W4SSe6Te (Cm)

The starting structure is that of WSe2 (P6_3/mmc), with 1/8 of the Se replaced by S and 1/8 of the Se replaced by Te in one ordered arrangement.

How was it computed?
Structure relaxed by r2SCAN+D3(BJ) in the program VASP. Also run on that structure: the hybrid HSE06@PBE (GPAW). Relaxed separately: rev-vdW-DF2 (VASP).

Computing times, on virtual CPUs of a shared AMD EPYC server
Method | k-points | One run
r2SCAN+D3(BJ) (VASP) | 7×7×7 | not given
rev-vdW-DF2 (VASP) | 7×7×7 | not given
r2SCAN (VASP) | 7×7×7 | not given
HSE06@PBE (GPAW) | 4×4×4 | 33 min on 8 CPUs
One run is the wall time to compute the 12-atom cell from scratch, at fixed geometry with those k-points, plus any analysis of its bands, orbitals and charges, which differs between methods.

Spin-orbit coupling is left out of the properties listed below, though the crystal holds Te and W. The formation energy's elemental references include the S8 molecule.

What does the calculation predict?
Property | r2SCAN+D3(BJ) | HSE06@PBE | rev-vdW-DF2
Band gap (eV) | 0.98 | 1.27 | 0.83
Formation energy (eV/atom) | −0.580 | n/a | −0.528
Volume per atom (Å³) | 20.84 | n/a | 20.90
Harmonic-mean hole mass (m_e) | 0.88 | n/a | 0.99

In r2SCAN+D3(BJ) the gap is indirect; the valence edge is mainly W d; the conduction edge is mainly W d. The tight-binding model GFN1-xTB disagrees on the volume per atom, giving 18.62 Å³.

What is known of its stability?
At 0 K, the machine-learned potential PET-OMat-S+D3(BJ) finds no imaginary vibration in a supercell of 24 atoms.

Where are the atoms?
The crystal is monoclinic, Cm (No. 8), with a = 26.971 Å, b = 3.311 Å, c = 5.730 Å, β = 102.3°. Its sites are S 2a (0.9372, 0, 0.606); Se 2a (0.0598, 0, 0.394), 2a (0.1859, 0, 0.518), 2a (0.4419, 0, 0.107), 2a (0.5598, 0, 0.892), 2a (0.8156, 0, 0.483), 2a (0.6858, 0, 0.020); Te 2a (0.3086, 0, 0.975); W 2a (0.1230, 0, 0.789), 2a (0.3797, 0, 0.706), 2a (0.6227, 0, 0.289), 2a (0.8800, 0, 0.222).